Relaxed structures: In3AlAs4

In In3AlAs4, every In atom was replaced by Ga or Sb. Each began in the structure of In3AlAs4, and the atoms and the lattice relaxed within its symmetry.

In3AlAs4 (P3m1), relaxed in PBEsol (our DFT code):
{"group": "P3m1", "cell": {"a": 4.219, "c": 13.894}, "sites": [["Al", "1b", "1/3", "2/3", 0.4996], ["As", "1b", "1/3", "2/3", 0.1901], ["As", "1b", "1/3", "2/3", 0.6769], ["As", "1c", "2/3", "1/3", 0.448], ["As", "1c", "2/3", "1/3", 0.9337], ["In", "1b", "1/3", "2/3", 0.0007], ["In", "1c", "2/3", "1/3", 0.2575], ["In", "1c", "2/3", "1/3", 0.7444]]}

In3AlAs4 (P3m1), relaxed in SCAN0 (VASP):
{"group": "P3m1", "cell": {"a": 4.188, "c": 13.836}, "sites": [["Al", "1b", "1/3", "2/3", 0.4998], ["As", "1b", "1/3", "2/3", 0.19], ["As", "1b", "1/3", "2/3", 0.6769], ["As", "1c", "2/3", "1/3", 0.4474], ["As", "1c", "2/3", "1/3", 0.9337], ["In", "1b", "1/3", "2/3", 0.0009], ["In", "1c", "2/3", "1/3", 0.2575], ["In", "1c", "2/3", "1/3", 0.7446]]}

In3AlAs4 (P3m1), relaxed in AM05 (SIESTA):
{"group": "P3m1", "cell": {"a": 4.245, "c": 13.962}, "sites": [["Al", "1b", "1/3", "2/3", 0.4995], ["As", "1b", "1/3", "2/3", 0.1903], ["As", "1b", "1/3", "2/3", 0.6768], ["As", "1c", "2/3", "1/3", 0.4482], ["As", "1c", "2/3", "1/3", 0.9339], ["In", "1b", "1/3", "2/3", 0.0006], ["In", "1c", "2/3", "1/3", 0.2574], ["In", "1c", "2/3", "1/3", 0.7443]]}

Ga3AlAs4 (P3m1), relaxed in HSE06 (our DFT code):
{"group": "P3m1", "cell": {"a": 4.007, "c": 13.197}, "sites": [["Al", "1b", "1/3", "2/3", 0.4998], ["As", "1b", "1/3", "2/3", 0.1875], ["As", "1b", "1/3", "2/3", 0.687], ["As", "1c", "2/3", "1/3", 0.4377], ["As", "1c", "2/3", "1/3", 0.9375], ["Ga", "1b", "1/3", "2/3", 0.0004], ["Ga", "1c", "2/3", "1/3", 0.2506], ["Ga", "1c", "2/3", "1/3", 0.7505]]}

Sb3AlAs4 (P3m1), unstable to distortion according to a learned potential, relaxed in r2SCAN (our DFT code) (doubtful: it relaxed to a cell whose proportions differ from the given one's by over 8%):
{"group": "P3m1", "cell": {"a": 3.911, "c": 20.483}, "sites": [["Al", "1b", "1/3", "2/3", 0.5126], ["As", "1b", "1/3", "2/3", 0.2074], ["As", "1b", "1/3", "2/3", 0.6423], ["As", "1c", "2/3", "1/3", 0.4798], ["As", "1c", "2/3", "1/3", 0.9222], ["Sb", "1b", "1/3", "2/3", 0.9939], ["Sb", "1c", "2/3", "1/3", 0.2791], ["Sb", "1c", "2/3", "1/3", 0.7138]]}

Sb3AlAs4 (P3m1), unstable to distortion according to a learned potential, relaxed in SCAN0 (VASP) (doubtful: it relaxed to a cell whose proportions differ from the given one's by over 8%):
{"group": "P3m1", "cell": {"a": 3.868, "c": 20.638}, "sites": [["Al", "1b", "1/3", "2/3", 0.5127], ["As", "1b", "1/3", "2/3", 0.2077], ["As", "1b", "1/3", "2/3", 0.6423], ["As", "1c", "2/3", "1/3", 0.4807], ["As", "1c", "2/3", "1/3", 0.9229], ["Sb", "1b", "1/3", "2/3", 0.9936], ["Sb", "1c", "2/3", "1/3", 0.2784], ["Sb", "1c", "2/3", "1/3", 0.7127]]}

Sb3AlAs4 (P3m1), unstable to distortion according to a learned potential, relaxed in AM05 (SIESTA):
{"group": "P3m1", "cell": {"a": 3.923, "c": 19.622}, "sites": [["Al", "1b", "1/3", "2/3", 0.5098], ["As", "1b", "1/3", "2/3", 0.2067], ["As", "1b", "1/3", "2/3", 0.6426], ["As", "1c", "2/3", "1/3", 0.4725], ["As", "1c", "2/3", "1/3", 0.9208], ["Sb", "1b", "1/3", "2/3", 0.9971], ["Sb", "1c", "2/3", "1/3", 0.2831], ["Sb", "1c", "2/3", "1/3", 0.7185]]}

Sb3AlAs4 (P3m1), held on the lattice of In3AlAs4, relaxed in PBEsol (our DFT code):
{"group": "P3m1", "cell": {"a": 4.22, "c": 13.891}, "sites": [["Al", "1b", "1/3", "2/3", 0.4633], ["As", "1b", "1/3", "2/3", 0.2056], ["As", "1b", "1/3", "2/3", 0.6506], ["As", "1c", "2/3", "1/3", 0.4939], ["As", "1c", "2/3", "1/3", 0.9192], ["Sb", "1b", "1/3", "2/3", 0.0071], ["Sb", "1c", "2/3", "1/3", 0.2895], ["Sb", "1c", "2/3", "1/3", 0.7217]]}

Sb3AlAs4 (P3m1), held on the lattice of In3AlAs4, relaxed in r2SCAN (our DFT code):
{"group": "P3m1", "cell": {"a": 4.231, "c": 13.941}, "sites": [["Al", "1b", "1/3", "2/3", 0.4848], ["As", "1b", "1/3", "2/3", 0.213], ["As", "1b", "1/3", "2/3", 0.6585], ["As", "1c", "2/3", "1/3", 0.4621], ["As", "1c", "2/3", "1/3", 0.9209], ["Sb", "1b", "1/3", "2/3", 0.0101], ["Sb", "1c", "2/3", "1/3", 0.2759], ["Sb", "1c", "2/3", "1/3", 0.7258]]}

Sb3AlAs4 (P3m1), held on the lattice of In3AlAs4, relaxed in HSE06 (our DFT code):
{"group": "P3m1", "cell": {"a": 4.234, "c": 13.929}, "sites": [["Al", "1b", "1/3", "2/3", 0.4813], ["As", "1b", "1/3", "2/3", 0.218], ["As", "1b", "1/3", "2/3", 0.6564], ["As", "1c", "2/3", "1/3", 0.4623], ["As", "1c", "2/3", "1/3", 0.9213], ["Sb", "1b", "1/3", "2/3", 0.0106], ["Sb", "1c", "2/3", "1/3", 0.2774], ["Sb", "1c", "2/3", "1/3", 0.7237]]}
